Relaxed structures: WB2

The amount of Y in WB2 was varied, by putting it in place of one W atom in cells of 48 and 12 atoms. In each cell the atoms and the lattice relaxed.

Y substituting for W in WB2 (P63/mmc), 6.25% Y, relaxed in r2SCAN:
{"group": "P3m1", "cell": {"a": 6.042, "c": 14.122}, "sites": [["B", "1a", 0, 0, 0.0238], ["B", "1a", 0, 0, 0.2476], ["B", "1a", 0, 0, 0.468], ["B", "1b", "1/3", "2/3", 0.2467], ["B", "1b", "1/3", "2/3", 0.7512], ["B", "1c", "2/3", "1/3", 0.5234], ["B", "1c", "2/3", "1/3", 0.7522], ["B", "1c", "2/3", "1/3", 0.978], ["B", "3d", 0.1668, 0.3336, 0.9785], ["B", "3d", 0.1684, 0.3369, 0.7555], ["B", "3d", 0.1719, 0.3438, 0.5152], ["B", "3d", 0.3335, 0.1668, 0.2489], ["B", "3d", 0.3363, 0.1681, 0.7545], ["B", "3d", 0.5002, 0.0004, 0.4758], ["B", "3d", 0.5002, 0.0005, 0.2489], ["B", "3d", 0.5003, 0.0005, 0.0246], ["W", "1a", 0, 0, 0.8669], ["W", "1c", "2/3", "1/3", 0.1362], ["W", "1c", "2/3", "1/3", 0.3641], ["W", "3d", 0.0016, 0.5008, 0.8684], ["W", "3d", 0.1668, 0.3337, 0.1356], ["W", "3d", 0.1678, 0.3356, 0.3608], ["W", "3d", 0.5003, 0.0006, 0.6358], ["Y", "1a", 0, 0, 0.6345]]}

Y substituting for W in WB2 (P63/mmc), 6.25% Y, relaxed in PBEsol:
{"group": "P3m1", "cell": {"a": 6.021, "c": 14.082}, "sites": [["B", "1a", 0, 0, 0.0239], ["B", "1a", 0, 0, 0.2479], ["B", "1a", 0, 0, 0.4684], ["B", "1b", "1/3", "2/3", 0.247], ["B", "1b", "1/3", "2/3", 0.7512], ["B", "1c", "2/3", "1/3", 0.5235], ["B", "1c", "2/3", "1/3", 0.752], ["B", "1c", "2/3", "1/3", 0.9778], ["B", "3d", 0.1667, 0.3334, 0.9782], ["B", "3d", 0.1684, 0.3367, 0.7552], ["B", "3d", 0.1716, 0.3433, 0.5159], ["B", "3d", 0.3335, 0.1668, 0.249], ["B", "3d", 0.3361, 0.168, 0.7541], ["B", "3d", 0.5002, 0.0004, 0.2489], ["B", "3d", 0.5002, 0.0005, 0.0246], ["B", "3d", 0.5003, 0.0005, 0.4757], ["W", "1a", 0, 0, 0.8665], ["W", "1c", "2/3", "1/3", 0.1362], ["W", "1c", "2/3", "1/3", 0.3641], ["W", "3d", 0.0012, 0.5006, 0.868], ["W", "3d", 0.1668, 0.3335, 0.1356], ["W", "3d", 0.1677, 0.3355, 0.361], ["W", "3d", 0.5001, 0.0002, 0.6359], ["Y", "1a", 0, 0, 0.6349]]}

Y substituting for W in WB2 (P63/mmc), 6.25% Y, relaxed in r2SCAN+SOC:
{"group": "P3m1", "cell": {"a": 6.039, "c": 14.123}, "sites": [["B", "1a", 0, 0, 0.0238], ["B", "1a", 0, 0, 0.2476], ["B", "1a", 0, 0, 0.468], ["B", "1b", "1/3", "2/3", 0.2467], ["B", "1b", "1/3", "2/3", 0.7512], ["B", "1c", "2/3", "1/3", 0.5233], ["B", "1c", "2/3", "1/3", 0.7522], ["B", "1c", "2/3", "1/3", 0.9781], ["B", "3d", 0.1668, 0.3335, 0.9786], ["B", "3d", 0.1684, 0.3369, 0.7555], ["B", "3d", 0.1718, 0.3436, 0.5151], ["B", "3d", 0.3335, 0.1668, 0.2489], ["B", "3d", 0.3363, 0.1681, 0.7545], ["B", "3d", 0.5002, 0.0004, 0.4759], ["B", "3d", 0.5002, 0.0004, 0.2489], ["B", "3d", 0.5002, 0.0005, 0.0246], ["W", "1a", 0, 0, 0.8669], ["W", "1c", "2/3", "1/3", 0.1362], ["W", "1c", "2/3", "1/3", 0.3641], ["W", "3d", 0.0016, 0.5008, 0.8684], ["W", "3d", 0.1668, 0.3337, 0.1356], ["W", "3d", 0.1679, 0.3358, 0.3608], ["W", "3d", 0.5003, 0.0006, 0.6357], ["Y", "1a", 0, 0, 0.6345]]}

Y substituting for W in WB2 (P63/mmc), 6.25% Y, relaxed in HISS:
{"group": "P3m1", "cell": {"a": 6.007, "c": 14.007}, "sites": [["B", "1a", 0, 0, 0.0239], ["B", "1a", 0, 0, 0.2476], ["B", "1a", 0, 0, 0.4681], ["B", "1b", "1/3", "2/3", 0.2467], ["B", "1b", "1/3", "2/3", 0.7507], ["B", "1c", "2/3", "1/3", 0.5239], ["B", "1c", "2/3", "1/3", 0.7518], ["B", "1c", "2/3", "1/3", 0.9775], ["B", "3d", 0.1669, 0.3338, 0.9781], ["B", "3d", 0.1684, 0.3368, 0.7553], ["B", "3d", 0.1718, 0.3437, 0.5155], ["B", "3d", 0.3335, 0.1668, 0.2489], ["B", "3d", 0.3361, 0.168, 0.7542], ["B", "3d", 0.5001, 0.0003, 0.4757], ["B", "3d", 0.5002, 0.0004, 0.2491], ["B", "3d", 0.5003, 0.0006, 0.025], ["W", "1a", 0, 0, 0.8665], ["W", "1c", "2/3", "1/3", 0.1366], ["W", "1c", "2/3", "1/3", 0.364], ["W", "3d", 0.002, 0.501, 0.8681], ["W", "3d", 0.167, 0.334, 0.1358], ["W", "3d", 0.1678, 0.3357, 0.3607], ["W", "3d", 0.5003, 0.0007, 0.6363], ["Y", "1a", 0, 0, 0.6346]]}

Y substituting for W in WB2 (P63/mmc), 6.25% Y, relaxed in HSE06:
{"group": "P3m1", "cell": {"a": 6.028, "c": 14.062}, "sites": [["B", "1a", 0, 0, 0.024], ["B", "1a", 0, 0, 0.2476], ["B", "1a", 0, 0, 0.4681], ["B", "1b", "1/3", "2/3", 0.2467], ["B", "1b", "1/3", "2/3", 0.7508], ["B", "1c", "2/3", "1/3", 0.5239], ["B", "1c", "2/3", "1/3", 0.7519], ["B", "1c", "2/3", "1/3", 0.9775], ["B", "3d", 0.1669, 0.3337, 0.9781], ["B", "3d", 0.1684, 0.3367, 0.7553], ["B", "3d", 0.1718, 0.3437, 0.5156], ["B", "3d", 0.3336, 0.1668, 0.2489], ["B", "3d", 0.3361, 0.168, 0.7542], ["B", "3d", 0.5002, 0.0004, 0.4756], ["B", "3d", 0.5002, 0.0004, 0.2491], ["B", "3d", 0.5003, 0.0006, 0.0249], ["W", "1a", 0, 0, 0.8666], ["W", "1c", "2/3", "1/3", 0.1364], ["W", "1c", "2/3", "1/3", 0.3641], ["W", "3d", 0.0019, 0.5009, 0.8682], ["W", "3d", 0.1669, 0.3339, 0.1357], ["W", "3d", 0.1678, 0.3357, 0.3609], ["W", "3d", 0.5003, 0.0007, 0.6361], ["Y", "1a", 0, 0, 0.6347]]}

Y substituting for W in WB2 (P63/mmc), 25% Y, relaxed in r2SCAN:
12
Lattice="3.043 0 0 -1.5215 2.6353 0 0 0 14.7907" pbc="T T T"
B 0 1.757 0.433
W 1.522 0.878 2.003
B 0 0 3.583
B 0 1.757 3.591
W 1.522 0.878 5.181
B 0 1.757 6.795
B 1.522 0.878 7.324
Y 0 1.757 9.406
B 0 0 11.42
B 1.522 0.878 11.408
W 0 1.757 13.017
B 1.522 0.878 14.582

Y substituting for W in WB2 (P63/mmc), 25% Y, relaxed in PBEsol:
12
Lattice="3.03 0 0 -1.515 2.6241 0 0 0 14.7322" pbc="T T T"
B 0 1.749 0.43
W 1.515 0.875 1.994
B 0 0 3.573
B 0 1.749 3.581
W 1.515 0.875 5.167
B 0 1.749 6.776
B 1.515 0.875 7.311
Y 0 1.749 9.373
B 0 0 11.364
B 1.515 0.875 11.353
W 0 1.749 12.955
B 1.515 0.875 14.516

Y substituting for W in WB2 (P63/mmc), 25% Y, relaxed in r2SCAN+SOC:
12
Lattice="3.0418 0 0 -1.5209 2.6342 0 0 0 14.7928" pbc="T T T"
B 0 1.756 0.432
W 1.521 0.878 2.002
B 0 0 3.584
B 0 1.756 3.592
W 1.521 0.878 5.182
B 0 1.756 6.798
B 1.521 0.878 7.325
Y 0 1.756 9.407
B 0 0 11.421
B 1.521 0.878 11.409
W 0 1.756 13.02
B 1.521 0.878 14.585

Y substituting for W in WB2 (P63/mmc), 25% Y, relaxed in HISS:
12
Lattice="3.0289 0 0 -1.5145 2.6231 0 0 0 14.6501" pbc="T T T"
B 0 1.749 0.428
W 1.514 0.874 1.987
B 0 0 3.545
B 0 1.749 3.56
W 1.514 0.874 5.144
B 0 1.749 6.731
B 1.514 0.874 7.266
Y 0 1.749 9.33
B 0 0 11.3
B 1.514 0.874 11.291
W 0 1.749 12.884
B 1.514 0.874 14.434

Y substituting for W in WB2 (P63/mmc), 25% Y, relaxed in HSE06:
12
Lattice="3.0376 0 0 -1.5188 2.6306 0 0 0 14.7114" pbc="T T T"
B 0 1.754 0.431
W 1.519 0.877 1.993
B 0 0 3.56
B 0 1.754 3.576
W 1.519 0.877 5.164
B 0 1.754 6.76
B 1.519 0.877 7.297
Y 0 1.754 9.365
B 0 0 11.35
B 1.519 0.877 11.34
W 0 1.754 12.939
B 1.519 0.877 14.494
